Relaxed structures: Pd2Te3

The outermost plane of Te on both faces of a (10-10) film of Pd2Te3 was replaced by S or Se. The film has 30 atoms in its cell. They relaxed, at the in-plane lattice that an earlier step gave it.

A (10-10) film of Pd2Te3, about 11 Å thick, relaxed in PBEsol:
30
Lattice="4.0896 0 0 0 15.6762 0 0 0 22.4443" pbc="T T F"
Te 0 14.271 6.535
Te 0 9.185 6.604
Te 0 4.158 6.722
Pd 2.045 12.859 7.647
Pd 2.045 7.862 7.669
Pd 2.045 15.655 7.732
Pd 2.045 2.856 7.802
Te 0 6.421 8.534
Te 0 11.398 8.481
Te 0 1.441 8.773
Te 2.045 14.181 10.083
Te 2.045 9.159 10.184
Te 2.045 4.245 10.291
Pd 0 0 11.222
Pd 0 2.851 11.244
Pd 0 7.838 11.222
Pd 0 12.825 11.2
Te 2.045 11.431 12.153
Te 2.045 6.517 12.26
Te 2.045 1.495 12.362
Te 0 14.236 13.671
Te 0 9.255 13.91
Te 0 4.278 13.963
Pd 2.045 12.821 14.642
Pd 2.045 0.021 14.712
Pd 2.045 2.818 14.798
Pd 2.045 7.814 14.775
Te 0 11.519 15.722
Te 0 6.492 15.84
Te 0 1.405 15.909

A (10-10) film of Pd2Te3, about 11 Å thick, relaxed in r2SCAN:
30
Lattice="4.0896 0 0 0 15.6762 0 0 0 22.4443" pbc="T T F"
Te 0 9.244 6.319
Te 0 14.382 6.365
Te 0 4.19 6.548
Pd 2.045 7.898 7.402
Pd 2.045 12.899 7.427
Pd 2.045 0.024 7.687
Pd 2.045 2.922 7.715
Te 0 11.393 8.183
Te 0 6.444 8.273
Te 0 1.517 8.754
Te 2.045 14.158 10.014
Te 2.045 9.132 10.132
Te 2.045 4.305 10.387
Pd 0 12.809 11.146
Pd 0 0 11.222
Pd 0 7.838 11.222
Pd 0 2.867 11.298
Te 2.045 11.371 12.057
Te 2.045 6.544 12.313
Te 2.045 1.519 12.43
Te 0 14.159 13.69
Te 0 9.232 14.171
Te 0 4.283 14.262
Pd 2.045 12.754 14.729
Pd 2.045 15.653 14.757
Pd 2.045 2.778 15.017
Pd 2.045 7.778 15.043
Te 0 11.487 15.897
Te 0 1.294 16.079
Te 0 6.432 16.126

A (10-10) film of Pd2Te3, about 11 Å thick, with S for the outermost Te, relaxed in PBEsol:
30
Lattice="4.0896 0 0 0 15.6762 0 0 0 22.3727" pbc="T T F"
S 0 9.108 7.005
S 0 14.23 6.957
S 0 4.114 7.086
Pd 2.045 7.856 7.632
Pd 2.045 12.831 7.624
Pd 2.045 2.934 7.825
Pd 2.045 15.602 7.767
Te 0 6.324 8.339
Te 0 11.298 8.3
Te 0 1.407 8.71
Te 2.045 9.141 10.143
Te 2.045 14.129 10.073
Te 2.045 4.288 10.266
Pd 0 2.857 11.148
Pd 0 0 11.186
Pd 0 7.838 11.186
Pd 0 12.82 11.224
Te 2.045 11.388 12.106
Te 2.045 6.535 12.23
Te 2.045 1.547 12.3
Te 0 14.27 13.662
Te 0 9.352 14.033
Te 0 4.378 14.073
Pd 2.045 12.743 14.548
Pd 2.045 0.075 14.605
Pd 2.045 2.845 14.748
Pd 2.045 7.82 14.74
S 0 11.562 15.286
S 0 1.446 15.415
S 0 6.568 15.367

A (10-10) film of Pd2Te3, about 11 Å thick, with S for the outermost Te, relaxed in r2SCAN:
30
Lattice="4.0896 0 0 0 15.6762 0 0 0 22.3727" pbc="T T F"
S 0 9.193 6.687
S 0 14.264 6.769
S 0 4.176 6.925
Pd 2.045 7.883 7.366
Pd 2.045 12.807 7.402
Pd 2.045 15.602 7.712
Pd 2.045 2.962 7.767
Te 0 11.267 8.029
Te 0 6.357 8.088
Te 0 1.418 8.679
Te 2.045 14.069 10.028
Te 2.045 9.126 10.095
Te 2.045 4.351 10.298
Pd 0 2.87 11.125
Pd 0 0 11.186
Pd 0 7.838 11.186
Pd 0 12.806 11.247
Te 2.045 11.325 12.074
Te 2.045 1.608 12.345
Te 2.045 6.55 12.278
Te 0 14.258 13.694
Te 0 4.409 14.343
Te 0 9.319 14.284
Pd 2.045 12.714 14.605
Pd 2.045 0.075 14.661
Pd 2.045 2.87 14.97
Pd 2.045 7.794 15.006
S 0 11.501 15.448
S 0 1.413 15.603
S 0 6.484 15.686

A (10-10) film of Pd2Te3, about 11 Å thick, with Se for the outermost Te, relaxed in PBEsol:
30
Lattice="4.0896 0 0 0 15.6762 0 0 0 22.3727" pbc="T T F"
Se 0 14.247 6.743
Se 0 9.145 6.805
Se 0 4.125 6.905
Pd 2.045 7.849 7.642
Pd 2.045 12.837 7.626
Pd 2.045 15.628 7.741
Pd 2.045 2.889 7.816
Te 0 6.368 8.409
Te 0 11.343 8.376
Te 0 1.424 8.725
Te 2.045 9.147 10.143
Te 2.045 14.148 10.057
Te 2.045 4.268 10.263
Pd 0 0 11.186
Pd 0 2.856 11.179
Pd 0 7.838 11.186
Pd 0 12.821 11.194
Te 2.045 11.408 12.109
Te 2.045 6.529 12.23
Te 2.045 1.528 12.315
Te 0 14.252 13.648
Te 0 4.333 13.997
Te 0 9.308 13.963
Pd 2.045 0.048 14.632
Pd 2.045 12.787 14.557
Pd 2.045 2.839 14.747
Pd 2.045 7.827 14.73
Se 0 11.551 15.468
Se 0 1.43 15.63
Se 0 6.532 15.568

A (10-10) film of Pd2Te3, about 11 Å thick, with Se for the outermost Te, relaxed in r2SCAN:
30
Lattice="4.0896 0 0 0 15.6762 0 0 0 22.3727" pbc="T T F"
Se 0 9.223 6.521
Se 0 14.321 6.572
Se 0 4.171 6.751
Pd 2.045 7.884 7.378
Pd 2.045 12.847 7.409
Pd 2.045 15.65 7.694
Pd 2.045 2.937 7.752
Te 0 6.396 8.146
Te 0 11.327 8.089
Te 0 1.457 8.7
Te 2.045 14.102 10.004
Te 2.045 9.126 10.093
Te 2.045 4.33 10.321
Pd 0 0 11.186
Pd 0 2.868 11.183
Pd 0 7.838 11.186
Pd 0 12.808 11.189
Te 2.045 11.346 12.051
Te 2.045 6.55 12.279
Te 2.045 1.574 12.369
Te 0 14.219 13.673
Te 0 9.28 14.227
Te 0 4.349 14.283
Pd 2.045 12.739 14.621
Pd 2.045 0.026 14.679
Pd 2.045 2.829 14.964
Pd 2.045 7.792 14.994
Se 0 11.505 15.622
Se 0 1.356 15.8
Se 0 6.454 15.852
